Relaxed structures from a DFT study of O on Te's site in ZnTe (F-43m)

They can include metastable forms and reference structures, such as a clean host or a free molecule. Learned potentials proposed many of the starting structures, and made any amorphous part.

A periodic cell (OTe26Zn27), relaxed in r2SCAN+rVV10:
54
Lattice="9.1221 0 -9.1221 0 9.1221 -9.1221 9.1221 9.1221 0" pbc="T T T"
Zn 15.203 15.215 -18.218
Zn 9.564 9.348 -18.015
Zn 11.92 11.713 -18.003
O 10.935 10.332 -17.021
Te 13.595 13.551 -16.792
Te 16.841 16.796 -16.769
Zn 11.926 9.355 -15.642
Zn 12.203 15.174 -15.264
Zn 9.123 6.094 -15.206
Zn 15.173 12.16 -15.214
Te 10.681 7.675 -13.805
Te 13.6 10.577 -13.809
Te 16.751 13.638 -13.714
Te 13.723 16.681 -13.733
Te 7.546 10.623 -13.632
Te 10.682 13.734 -13.622
Zn 12.134 6.095 -12.162
Zn 9.176 9.098 -12.194
Zn 15.206 9.146 -12.165
Zn 12.202 12.102 -12.191
Zn 15.241 15.17 -12.2
Zn 12.213 18.206 -12.202
Zn 9.132 3.039 -12.134
Te 7.649 7.558 -10.684
Te 10.649 10.63 -10.651
Te 13.72 13.632 -10.68
Te 10.704 4.433 -10.559
Te 13.686 7.595 -10.649
Te 4.532 10.604 -10.614
Te 16.844 10.578 -10.564
Te 7.6 13.686 -10.622
Te 10.695 16.745 -10.617
Zn 9.182 6.051 -9.16
Zn 6.123 9.087 -9.169
Zn 15.231 12.1 -9.158
Zn 12.207 15.163 -9.164
Zn 12.167 9.115 -9.127
Zn 9.134 12.156 -9.115
Te 4.529 7.63 -7.655
Te 7.537 4.61 -7.641
Te 10.649 7.585 -7.61
Te 7.6 10.624 -7.618
Te 13.686 10.63 -7.611
Te 10.658 13.68 -7.617
Zn 6.018 6.153 -6.071
Zn 9.141 9.139 -6.094
Zn 15.233 9.098 -6.138
Zn 12.158 12.156 -6.09
Zn 8.787 3.393 -5.747
Te 4.538 4.568 -4.561
Te 7.602 7.617 -4.566
Te 10.661 10.625 -4.557
Zn 6.018 3.07 -2.979
Zn 9.106 6.149 -2.982

A periodic cell (OTe26Zn27, charge +2), relaxed in r2SCAN+rVV10:
54
Lattice="9.1221 0 -9.1221 0 9.1221 -9.1221 9.1221 9.1221 0" pbc="T T T"
Te 16.744 16.729 -16.719
Te 12.712 12.688 -16.408
O 11.334 11.323 -15.824
Zn 9.541 12.083 -15.153
Zn 12.096 9.531 -15.148
Te 10.609 7.749 -13.821
Te 7.746 10.621 -13.822
Te 16.594 13.686 -13.826
Te 13.685 16.604 -13.821
Te 13.695 10.63 -13.4
Te 10.634 13.691 -13.403
Zn 15.183 15.198 -12.176
Zn 9.109 9.127 -12.142
Zn 12.201 12.202 -11.899
Te 10.525 4.651 -10.917
Te 4.669 10.548 -10.91
Te 7.585 7.579 -10.667
Te 16.744 10.731 -10.658
Te 13.585 7.554 -10.648
Te 10.606 10.606 -10.563
Te 7.558 13.589 -10.638
Te 10.737 16.746 -10.643
Te 13.758 13.753 -10.499
Zn 9.099 6.065 -9.151
Zn 6.066 9.111 -9.156
Zn 12.148 9.126 -9.057
Zn 9.124 12.154 -9.052
Zn 6.169 3.108 -9.011
Zn 3.1 6.161 -9.006
Te 10.636 7.53 -7.62
Te 7.541 10.63 -7.616
Te 13.712 10.642 -7.63
Te 10.656 13.694 -7.615
Te 7.812 4.481 -7.513
Te 4.494 7.802 -7.525
Zn 6.134 6.134 -6.171
Zn 6.062 0.032 -6.093
Zn 9.093 9.088 -6.135
Zn 12.18 12.162 -6.136
Zn 9.156 15.175 -6.09
Zn 11.974 5.961 -6.015
Zn 5.959 11.976 -6.016
Te 4.587 4.596 -4.682
Te 10.629 10.62 -4.675
Te 7.604 7.594 -4.544
Zn 6.162 3.058 -3.279
Zn 3.034 6.167 -3.269
Zn 9.052 12.147 -3.26
Zn 12.153 9.068 -3.241
Zn 9.056 6.143 -2.931
Zn 6.134 9.05 -2.943
Zn 3.141 3.15 -0.711
Zn 6.337 6.35 -0.311
Zn 8.876 8.882 -0.334

A periodic cell (OTe26Zn27, charge -2), relaxed in r2SCAN+rVV10:
54
Lattice="9.1221 0 -9.1221 0 9.1221 -9.1221 9.1221 9.1221 0" pbc="T T T"
Zn 15.209 15.217 -18.199
Zn 9.447 9.418 -17.916
Zn 11.803 11.756 -17.901
Te 13.595 13.607 -16.8
O 10.624 10.556 -16.738
Te 16.783 16.794 -16.746
Zn 11.813 9.425 -15.557
Zn 9.463 11.761 -15.564
Zn 9.111 6.132 -15.18
Zn 6.123 9.131 -15.176
Zn 15.141 12.197 -15.205
Zn 12.171 15.146 -15.2
Te 13.61 10.605 -13.759
Te 10.571 13.611 -13.773
Te 10.67 7.683 -13.743
Te 7.674 10.693 -13.748
Te 16.727 13.668 -13.683
Te 13.675 16.717 -13.692
Zn 6.085 6.087 -12.163
Zn 12.112 6.096 -12.17
Zn 9.104 9.132 -12.196
Zn 15.203 9.178 -12.166
Zn 6.081 12.116 -12.164
Zn 12.166 12.199 -12.229
Zn 9.172 15.219 -12.16
Zn 9.13 3.078 -12.094
Zn 3.071 9.131 -12.12
Te 10.647 10.652 -10.659
Te 7.596 13.693 -10.651
Te 10.715 4.495 -10.551
Te 7.611 7.597 -10.635
Te 13.686 7.605 -10.649
Te 16.791 10.608 -10.575
Te 4.499 10.694 -10.57
Te 13.686 13.671 -10.641
Te 10.622 16.793 -10.583
Zn 6.15 3.078 -9.116
Zn 9.122 6.035 -9.126
Zn 3.066 6.133 -9.134
Zn 6.052 9.133 -9.143
Zn 12.17 9.139 -9.119
Zn 9.125 12.182 -9.124
Te 10.646 7.593 -7.601
Te 4.505 7.684 -7.577
Te 7.591 10.652 -7.601
Te 13.704 10.654 -7.598
Te 10.647 13.706 -7.599
Te 7.695 4.495 -7.532
Zn 3.048 3.059 -6.073
Zn 6.075 6.096 -6.136
Zn 9.129 9.14 -6.077
Te 4.57 4.576 -4.554
Te 7.599 7.605 -4.561
Te 10.648 10.653 -4.539

A periodic cell (OTe26Zn27, charge -4), relaxed in r2SCAN+rVV10:
54
Lattice="9.1221 0 -9.1221 0 9.1221 -9.1221 9.1221 9.1221 0" pbc="T T T"
Te 13.78 13.737 -16.699
Te 16.798 16.606 -16.675
O 10.802 11.946 -16.563
Zn 11.247 10.071 -16.149
Zn 6.205 9.07 -15.196
Zn 14.992 11.935 -15.152
Zn 12.215 15.188 -15.163
Zn 18.19 15.055 -15.061
Te 13.13 10.347 -14.25
Te 10.643 7.532 -13.755
Te 7.742 10.693 -13.785
Te 16.673 13.388 -13.639
Te 10.675 13.739 -13.603
Te 13.762 16.696 -13.632
Zn 12.223 11.942 -12.391
Zn 9.153 9.025 -12.251
Zn 12.168 6.171 -12.15
Zn 15.142 10.191 -12.23
Zn 6.098 12.085 -12.162
Zn 15.222 15.022 -12.161
Zn 3.082 9.067 -12.061
Te 10.615 4.575 -10.705
Te 7.557 7.567 -10.699
Te 13.771 7.693 -10.737
Te 10.641 10.573 -10.669
Te 13.747 13.385 -10.71
Te 7.608 13.667 -10.652
Te 10.726 16.597 -10.593
Te 4.476 10.696 -10.517
Te 17.14 10.333 -10.254
Zn 9.091 6.066 -9.162
Zn 15.196 6.174 -9.16
Zn 12.203 9.04 -9.158
Zn 15.405 11.947 -9.176
Zn 12.337 15.055 -9.189
Zn 6.005 9.03 -9.108
Zn 9.134 12.133 -9.123
Zn 11.922 3.295 -8.871
Zn 0.612 9.122 -8.554
Te 7.553 4.574 -7.641
Te 4.508 7.538 -7.609
Te 10.651 7.545 -7.604
Te 7.592 10.572 -7.616
Te 13.722 10.563 -7.589
Te 10.673 13.626 -7.594
Zn 9.372 3.27 -6.323
Zn 3.085 3.011 -6.056
Zn 6.116 6.178 -6.094
Zn 9.1 9.043 -6.05
Te 4.597 4.553 -4.546
Te 7.524 7.696 -4.482
Te 10.683 10.559 -4.54
Zn 9.1 6.173 -3.059
Zn 9.092 11.948 -2.867

A periodic cell (OTe26Zn27, charge -3, atomic moments summing to 0.5 μB), relaxed in r2SCAN+rVV10:
54
Lattice="9.1221 0 -9.1221 0 9.1221 -9.1221 9.1221 9.1221 0" pbc="T T T"
Zn 11.929 12.06 -17.876
Te 13.703 13.66 -16.693
Te 16.648 16.628 -16.727
Zn 11.121 9.43 -16.262
O 11.058 11.395 -16.33
Zn 9.511 12.055 -15.456
Zn 6.142 9.118 -15.194
Zn 12.216 15.201 -15.164
Zn 9.106 6.106 -15.139
Zn 15.152 12.116 -15.102
Te 10.683 7.74 -13.841
Te 13.594 10.499 -13.794
Te 7.715 10.707 -13.801
Te 10.689 13.659 -13.679
Te 16.768 13.612 -13.629
Te 13.734 16.736 -13.646
Zn 12.064 6.155 -12.233
Zn 9.132 9.102 -12.248
Zn 15.225 9.284 -12.157
Zn 12.283 12.115 -12.236
Zn 6.125 6.043 -12.135
Zn 3.068 9.117 -12.114
Zn 9.142 3.005 -12.023
Te 13.683 7.617 -10.691
Te 10.651 10.646 -10.678
Te 7.566 13.657 -10.694
Te 10.66 16.626 -10.731
Te 10.71 4.532 -10.562
Te 7.619 7.624 -10.639
Te 13.753 13.611 -10.616
Te 16.894 10.492 -10.488
Te 4.463 10.708 -10.544
Zn 3.128 6.106 -9.153
Zn 6.237 3.005 -9.118
Zn 9.128 6.067 -9.129
Zn 15.144 6.052 -9.148
Zn 6.014 9.105 -9.125
Zn 12.182 9.142 -9.137
Zn 9.121 12.177 -9.143
Zn 0.344 8.971 -8.794
Te 10.672 7.602 -7.589
Te 4.422 7.744 -7.574
Te 7.588 10.646 -7.61
Te 13.715 10.649 -7.6
Te 10.641 13.711 -7.623
Te 7.698 4.529 -7.547
Zn 6.028 6.156 -6.194
Zn 3.05 3.078 -6.088
Zn 9.128 9.142 -6.078
Te 4.565 4.605 -4.574
Te 7.574 7.616 -4.578
Te 10.663 10.649 -4.543
Zn 6.045 2.957 -3.095
Zn 9.115 6.052 -3.114

A periodic cell (OTe26Zn27, charge -1, atomic moments summing to 0.5 μB), relaxed in r2SCAN+rVV10:
54
Lattice="9.1221 0 -9.1221 0 9.1221 -9.1221 9.1221 9.1221 0" pbc="T T T"
Zn 15.205 15.219 -18.225
Zn 9.442 9.423 -17.922
Zn 11.833 11.797 -17.922
Te 13.599 13.602 -16.781
O 10.635 10.59 -16.731
Te 16.791 16.794 -16.741
Zn 11.833 9.425 -15.537
Zn 9.443 11.797 -15.537
Zn 9.11 6.115 -15.185
Zn 6.109 9.125 -15.184
Zn 15.159 12.188 -15.203
Zn 12.167 15.156 -15.201
Te 10.661 7.678 -13.751
Te 13.605 10.612 -13.765
Te 7.671 10.677 -13.751
Te 10.586 13.603 -13.769
Te 16.725 13.67 -13.683
Te 13.675 16.715 -13.693
Zn 6.084 6.089 -12.164
Zn 12.141 6.099 -12.163
Zn 9.108 9.127 -12.187
Zn 15.204 9.159 -12.163
Zn 6.082 12.152 -12.164
Zn 12.167 12.19 -12.212
Zn 9.145 15.22 -12.164
Zn 9.126 3.07 -12.113
Zn 3.064 9.125 -12.133
Te 10.645 10.649 -10.658
Te 10.697 4.489 -10.557
Te 7.609 7.594 -10.637
Te 13.682 7.613 -10.643
Te 16.799 10.617 -10.567
Te 4.497 10.677 -10.573
Te 7.603 13.69 -10.645
Te 13.686 13.672 -10.644
Te 10.627 16.793 -10.576
Zn 6.13 3.071 -9.12
Zn 9.123 6.045 -9.123
Zn 3.061 6.115 -9.136
Zn 6.061 9.127 -9.138
Zn 12.16 9.145 -9.111
Zn 9.131 12.172 -9.117
Te 10.646 7.591 -7.601
Te 4.496 7.679 -7.585
Te 7.591 10.648 -7.602
Te 13.701 10.651 -7.598
Te 10.646 13.701 -7.6
Te 7.689 4.488 -7.55
Zn 3.042 3.051 -6.08
Zn 6.083 6.1 -6.105
Zn 9.137 9.146 -6.086
Te 4.565 4.573 -4.56
Te 7.604 7.614 -4.564
Te 10.648 10.65 -4.542

A periodic cell (OTe26Zn27, charge -2), relaxed in r2SCAN+rVV10:
54
Lattice="9.1221 0 -9.1221 0 9.1221 -9.1221 9.1221 9.1221 0" pbc="T T T"
Zn 15.155 15.165 -18.142
Zn 10.406 10.331 -17.812
Te 13.506 13.508 -16.87
Te 16.725 16.748 -16.825
O 10.329 10.303 -15.887
Zn 12.13 15.083 -15.256
Zn 18.089 15.215 -15.251
Zn 15.197 18.117 -15.25
Zn 11.81 9.336 -15.16
Zn 9.352 11.811 -15.194
Zn 15.077 12.148 -15.25
Te 10.545 7.549 -13.692
Te 7.571 10.558 -13.707
Te 13.631 10.6 -13.664
Te 10.604 13.623 -13.674
Te 16.641 13.617 -13.72
Te 13.629 16.631 -13.733
Zn 15.16 15.161 -12.173
Zn 12.154 18.173 -12.176
Zn 9.059 9.067 -12.134
Zn 15.268 9.199 -12.07
Zn 18.145 12.132 -12.137
Zn 12.176 12.18 -12.137
Zn 9.2 15.288 -12.084
Te 10.617 4.621 -10.771
Te 4.633 10.638 -10.796
Te 7.54 7.538 -10.601
Te 13.693 7.591 -10.635
Te 10.611 10.615 -10.645
Te 7.596 13.712 -10.647
Te 13.684 13.665 -10.573
Te 16.874 10.558 -10.489
Te 10.612 16.878 -10.528
Zn 6.17 3.01 -9.135
Zn 9.11 6.013 -9.116
Zn 3.018 6.161 -9.148
Zn 6.003 9.131 -9.13
Zn 12.163 9.12 -9.117
Zn 9.106 12.178 -9.127
Te 10.623 7.573 -7.608
Te 7.568 10.63 -7.614
Te 13.688 10.631 -7.595
Te 10.617 13.709 -7.609
Te 7.712 4.441 -7.519
Te 4.441 7.718 -7.541
Zn 6.106 6.133 -6.137
Zn 9.12 9.137 -6.075
Zn 12.146 12.178 -6.104
Te 4.578 4.589 -4.611
Te 10.641 10.65 -4.557
Te 7.609 7.614 -4.536
Zn 6.157 3.073 -3.124
Zn 3.051 6.148 -3.099
Zn 2.846 2.84 -0.259

A periodic cell (OTe26Zn27, charge -4), relaxed in r2SCAN+rVV10:
54
Lattice="9.1221 0 -9.1221 0 9.1221 -9.1221 9.1221 9.1221 0" pbc="T T T"
Zn 15.185 15.248 -18.112
Te 13.62 13.551 -16.839
Te 16.783 16.779 -16.773
O 9.75 10.343 -15.9
Zn 11.726 10.267 -15.881
Zn 12.156 15.042 -15.259
Zn 9.047 6.148 -15.164
Zn 15.11 12.131 -15.204
Zn 15.226 18.128 -15.216
Zn 9.045 11.916 -15.149
Te 13.547 10.508 -13.863
Te 10.656 7.71 -13.823
Te 10.587 13.575 -13.709
Te 16.734 13.574 -13.689
Te 13.661 16.581 -13.717
Te 7.454 10.577 -13.562
Zn 11.998 6.196 -12.198
Zn 9.126 9.034 -12.204
Zn 12.217 12.079 -12.248
Zn 15.219 15.107 -12.173
Zn 9.155 3.041 -12.05
Zn 15.146 9.402 -12.054
Zn 9.214 15.274 -12.141
Zn 12.18 18.132 -12.145
Te 13.686 7.571 -10.652
Te 4.655 10.549 -10.704
Te 10.631 10.6 -10.652
Te 10.808 4.478 -10.618
Te 7.656 7.465 -10.637
Te 13.692 13.58 -10.648
Te 7.611 13.731 -10.622
Te 10.63 16.79 -10.552
Te 16.952 10.543 -10.474
Zn 9.218 5.927 -9.156
Zn 3.109 6.132 -9.167
Zn 15.311 12.092 -9.163
Zn 6.108 9.001 -9.131
Zn 12.182 9.077 -9.129
Zn 9.139 12.18 -9.126
Zn 3.025 11.431 -8.86
Zn 9.928 1.367 -8.743
Te 7.653 4.48 -7.557
Te 10.634 7.548 -7.592
Te 4.509 7.662 -7.57
Te 7.61 10.608 -7.625
Te 13.701 10.609 -7.599
Te 10.652 13.71 -7.604
Zn 6.1 6.149 -6.15
Zn 3.062 3.06 -6.09
Zn 9.113 9.104 -6.04
Te 4.544 4.627 -4.571
Te 7.574 7.629 -4.505
Te 10.688 10.618 -4.549
Zn 6.046 3.125 -3.008

A periodic cell (OTe26Zn27, charge -3, atomic moments summing to 0.5 μB), relaxed in r2SCAN+rVV10:
54
Lattice="9.1221 0 -9.1221 0 9.1221 -9.1221 9.1221 9.1221 0" pbc="T T T"
Zn 15.197 15.238 -18.098
Zn 9.995 10.234 -17.984
Te 13.604 13.539 -16.826
Te 16.786 16.776 -16.756
Zn 11.889 10.15 -16.021
O 9.925 10.326 -16.019
Zn 9.123 11.838 -15.211
Zn 15.124 12.155 -15.181
Zn 12.138 15.047 -15.245
Zn 15.217 18.117 -15.2
Zn 9.056 6.163 -15.133
Te 10.674 7.668 -13.755
Te 13.555 10.559 -13.807
Te 10.561 13.586 -13.707
Te 16.718 13.611 -13.672
Te 13.646 16.583 -13.709
Te 7.521 10.549 -13.598
Zn 12.031 6.14 -12.159
Zn 9.142 9.017 -12.164
Zn 12.171 12.118 -12.211
Zn 12.191 18.164 -12.165
Zn 9.114 3.039 -12.073
Zn 15.174 9.238 -12.113
Zn 15.195 15.125 -12.143
Zn 9.187 15.276 -12.114
Te 4.68 10.585 -10.75
Te 10.756 4.445 -10.576
Te 7.639 7.47 -10.611
Te 13.686 7.573 -10.629
Te 10.623 10.614 -10.625
Te 13.658 13.614 -10.616
Te 7.608 13.731 -10.613
Te 16.858 10.568 -10.5
Te 10.627 16.837 -10.55
Zn 6.138 3.005 -9.127
Zn 9.178 5.94 -9.105
Zn 3.061 6.148 -9.135
Zn 6.101 9.046 -9.145
Zn 12.178 9.103 -9.107
Zn 9.134 12.195 -9.104
Zn 2.966 11.569 -9.008
Te 10.634 7.559 -7.583
Te 4.476 7.723 -7.579
Te 7.591 10.632 -7.613
Te 13.693 10.613 -7.569
Te 10.639 13.721 -7.579
Te 7.635 4.475 -7.525
Zn 3.053 3.071 -6.08
Zn 6.052 6.163 -6.135
Zn 9.121 9.142 -6.066
Te 4.551 4.614 -4.555
Te 7.588 7.63 -4.535
Te 10.67 10.635 -4.543
Zn 6.12 3.111 -3.06

A periodic cell (OTe63Zn64), relaxed in r2SCAN+rVV10:
128
Lattice="-12.1628 0 12.1628 0 12.1628 12.1628 -12.1628 12.1628 0" pbc="T T T"
Zn -6.086 3.047 3.043
Zn -12.168 9.152 3.044
Zn -3.088 6.131 3.059
Zn -0.299 3.341 3.331
Te -10.613 10.763 4.424
Te -4.584 4.578 4.575
Te -7.623 7.622 4.556
Te -13.724 13.664 4.596
Zn -9.157 9.192 6.025
Zn -9.127 3.035 6.09
Zn -3.086 3.067 6.126
Zn -12.15 6.078 6.082
Zn -6.116 6.109 6.097
Zn -0.02 6.134 6.129
Zn -3.064 9.156 6.101
Zn -12.121 12.146 6.063
Zn -9.104 15.158 6.064
Te -7.619 4.562 7.616
Te -10.624 7.598 7.599
Te -4.575 7.614 7.612
Te -13.666 10.639 7.58
Te -7.616 10.653 7.592
Te -16.752 13.686 7.631
Te -10.647 13.685 7.603
Te -13.699 16.742 7.625
Zn -12.157 9.116 9.11
Zn -6.096 9.138 9.131
Zn -21.251 12.137 9.112
Zn -15.188 12.16 9.109
Zn -9.125 12.167 9.124
Zn -12.166 15.21 9.125
Zn -9.116 18.227 9.11
Zn -12.164 3.044 9.158
Zn -6.131 3.044 9.168
Zn -9.151 6.029 9.185
Zn -3.065 6.107 9.153
Te -13.666 7.581 10.637
Te -16.701 10.622 10.62
Te -10.647 10.639 10.639
Te -13.685 13.682 10.64
Te -7.601 13.686 10.639
Te -10.643 16.724 10.641
Te -7.615 7.593 10.653
Te -4.554 10.652 10.653
Te -19.803 13.664 10.684
Te -16.742 16.722 10.661
Te -13.683 19.782 10.66
Te -10.604 4.424 10.764
Zn -12.119 6.066 12.136
Zn -18.231 12.139 12.132
Zn -3.026 15.153 12.136
Zn -15.188 9.114 12.154
Zn -9.126 9.126 12.165
Zn -12.163 12.164 12.158
Zn -6.085 12.167 12.162
Zn -15.211 15.2 12.169
Zn -9.123 15.203 12.159
Zn -18.309 18.197 12.186
Zn -12.154 18.259 12.169
Zn -15.151 21.353 12.193
Zn -23.877 12.415 12.414
Zn -21.531 14.768 12.423
O -22.524 13.407 13.411
Te -19.881 16.591 13.645
Te -13.544 22.923 13.648
Te -13.729 4.6 13.656
Te -16.754 7.631 13.679
Te -10.646 7.601 13.685
Te -13.683 10.641 13.68
Te -7.6 10.639 13.684
Te -19.803 10.684 13.658
Te -16.737 13.678 13.677
Te -10.643 13.679 13.68
Te -4.564 13.685 13.685
Te -13.679 16.722 13.676
Te -7.6 16.723 13.679
Te -16.721 19.76 13.665
Te -10.636 19.78 13.68
Zn -21.528 12.42 14.77
Zn -9.102 6.066 15.156
Zn -12.165 9.13 15.204
Zn -18.294 9.173 15.198
Zn -3.026 12.142 15.154
Zn -15.21 12.172 15.195
Zn -9.122 12.162 15.201
Zn -18.277 15.207 15.2
Zn -12.165 15.205 15.202
Zn -15.205 18.243 15.196
Zn -9.127 18.253 15.195
Zn -18.237 21.277 15.193
Te -19.879 13.648 16.59
Te -13.699 7.625 16.739
Te -10.642 10.64 16.724
Te -16.741 10.659 16.718
Te -13.68 13.676 16.721
Te -7.599 13.679 16.724
Te -16.721 16.703 16.707
Te -10.633 16.716 16.718
Te -19.762 19.742 16.704
Te -13.666 19.756 16.712
Te -16.699 22.796 16.702
Te -22.788 16.762 16.764
Zn -9.114 9.114 18.226
Zn -18.308 12.188 18.19
Zn -6.061 12.162 18.222
Zn -15.204 15.196 18.243
Zn -18.232 18.229 18.225
Zn -15.187 21.275 18.23
Zn -12.151 12.176 18.254
Te -19.763 16.705 19.741
Te -16.707 19.746 19.747
Te -19.739 22.788 19.738
Te -13.68 10.659 19.777
Te -16.722 13.662 19.761
Te -10.634 13.678 19.783
Te -13.666 16.704 19.763
Te -22.799 19.795 19.796
Zn -12.164 9.171 21.329
Zn -15.149 12.19 21.347
Zn -18.238 15.197 21.272
Zn -15.187 18.232 21.271
Zn -18.227 21.27 21.267
Te -16.701 16.702 22.796
Te -19.743 19.739 22.787
Te -22.781 22.842 22.842
Te -13.543 13.641 22.925
Zn -18.228 18.225 24.317
Zn -21.254 21.276 24.297

A periodic cell (OTe63Zn64, charge -2), relaxed in r2SCAN+rVV10:
128
Lattice="-12.1628 0 12.1628 0 12.1628 12.1628 -12.1628 12.1628 0" pbc="T T T"
O -10.973 13.336 2.373
Zn -9.491 12.374 3.087
Zn -11.942 14.829 3.072
Te -4.53 4.558 4.532
Te -7.603 7.627 4.529
Te -10.713 10.581 4.581
Te -13.725 13.605 4.574
Zn -6.054 6.111 6.026
Zn -15.168 15.184 6.042
Zn -9.139 9.14 6.054
Zn -12.202 12.116 6.091
Zn -6.097 12.182 6.084
Te -7.575 4.586 7.546
Te -16.695 13.664 7.547
Te -10.665 7.617 7.558
Te -4.545 7.616 7.589
Te -13.718 10.601 7.635
Te -7.606 10.636 7.601
Te -10.655 13.664 7.594
Te -13.676 16.719 7.593
Zn -6.016 3.061 9.038
Zn -9.11 6.132 9.05
Zn -3.008 6.114 9.124
Zn -12.179 9.091 9.136
Zn -6.053 9.148 9.131
Zn -15.231 12.149 9.131
Zn -9.129 12.165 9.119
Zn -12.158 15.197 9.115
Zn -6.052 15.204 9.15
Te -10.637 4.64 10.519
Te -19.668 13.689 10.5
Te -7.591 7.602 10.624
Te -10.647 10.627 10.643
Te -13.692 13.676 10.639
Te -7.599 13.671 10.648
Te -16.709 16.734 10.618
Te -10.65 16.723 10.647
Te -13.668 19.799 10.645
Te -13.684 7.562 10.669
Te -16.752 10.634 10.663
Te -4.527 10.648 10.652
Zn -9.325 2.82 11.925
Zn -15.091 2.996 12.142
Zn -21.314 9.221 12.136
Zn -12.147 6.006 12.171
Zn -18.226 6.087 12.173
Zn -15.214 9.109 12.154
Zn -9.124 9.1 12.16
Zn -18.313 12.181 12.161
Zn -12.175 12.15 12.159
Zn -6.053 12.162 12.169
Zn -15.222 15.202 12.159
Zn -9.119 15.207 12.158
Zn -18.316 18.166 12.17
Zn -12.163 18.275 12.166
Zn -15.152 21.333 12.248
Zn -23.061 13.374 12.615
Te -19.907 16.573 13.545
Te -16.759 19.725 13.645
Te -13.59 22.903 13.583
Te -13.525 4.408 13.75
Te -16.714 7.606 13.718
Te -10.64 7.576 13.682
Te -13.691 10.629 13.688
Te -7.601 10.627 13.676
Te -19.907 10.797 13.738
Te -16.744 13.681 13.679
Te -10.649 13.674 13.676
Te -4.53 13.67 13.681
Te -13.693 16.723 13.673
Te -7.6 16.721 13.691
Te -10.652 19.797 13.674
Zn -21.289 18.137 15.149
Zn -12.286 21.322 15.142
Zn -15.17 24.205 15.144
Zn -15.106 6.02 15.157
Zn -12.149 9.11 15.2
Zn -18.307 9.22 15.155
Zn -15.214 12.177 15.2
Zn -9.118 12.153 15.199
Zn -18.348 15.197 15.151
Zn -12.174 15.208 15.199
Zn -6.056 15.185 15.183
Zn -15.256 18.225 15.191
Zn -9.145 18.272 15.178
Zn -18.263 21.23 15.19
Te -13.665 7.593 16.729
Te -10.641 10.636 16.722
Te -16.726 10.653 16.729
Te -19.827 13.665 16.712
Te -13.684 13.681 16.725
Te -7.598 13.68 16.716
Te -22.813 16.652 16.708
Te -16.785 16.682 16.692
Te -10.642 16.725 16.714
Te -19.799 19.694 16.691
Te -13.725 19.735 16.703
Te -16.744 22.753 16.702
Zn -15.242 15.201 18.232
Zn -9.134 15.194 18.249
Zn -24.292 18.229 18.239
Zn -18.26 18.223 18.238
Zn -12.197 18.234 18.228
Zn -21.283 21.244 18.222
Zn -15.228 21.253 18.239
Zn -18.246 24.293 18.221
Zn -15.168 9.156 18.258
Zn -12.147 12.178 18.268
Zn -21.266 15.216 18.267
Te -13.709 16.704 19.747
Te -19.764 22.765 19.735
Te -13.656 10.662 19.796
Te -16.709 13.665 19.795
Te -10.635 13.686 19.788
Te -19.757 16.721 19.807
Te -16.74 19.732 19.773
Te -22.807 19.777 19.793
Zn -12.23 15.182 21.331
Zn -15.209 18.219 21.294
Zn -21.279 18.268 21.311
Zn -18.254 21.272 21.287
Zn -21.282 24.263 21.306
Zn -15.098 12.242 21.39
Zn -24.235 21.395 21.388
Te -19.767 19.781 22.847
Te -16.693 16.701 22.854
Te -22.845 22.982 22.943
Te -13.504 13.605 22.958
